Relaxed structures: Fe5Ni3

In Fe5Ni3, every Ni atom was replaced by Mn or Pt. Each began in the structure of Fe5Ni3, and the atoms and the lattice relaxed within its symmetry.

Fe5Ni3 (Im-3m), spin-polarized, unstable to distortion according to a learned potential, relaxed in PBE (GPAW):
{"group": "Im-3m", "cell": {"a": 5.719}, "sites": [["Fe", "2a", 0, 0, 0], ["Fe", "8c", 0.25, 0.25, 0.25], ["Ni", "6b", 0, 0, 0.5]]}

Fe5Mn3 (Im-3m), spin-polarized, relaxed in PBE (GPAW):
{"group": "Im-3m", "cell": {"a": 5.651}, "sites": [["Fe", "2a", 0, 0, 0], ["Fe", "8c", 0.25, 0.25, 0.25], ["Mn", "6b", 0, 0, 0.5]]}

Fe5Pt3 (Im-3m), held on the lattice of Fe5Ni3, spin-polarized, relaxed in PBE (GPAW):
{"group": "Im-3m", "cell": {"a": 5.719}, "sites": [["Fe", "2a", 0, 0, 0], ["Fe", "8c", 0.25, 0.25, 0.25], ["Pt", "6b", 0, 0, 0.5]]}
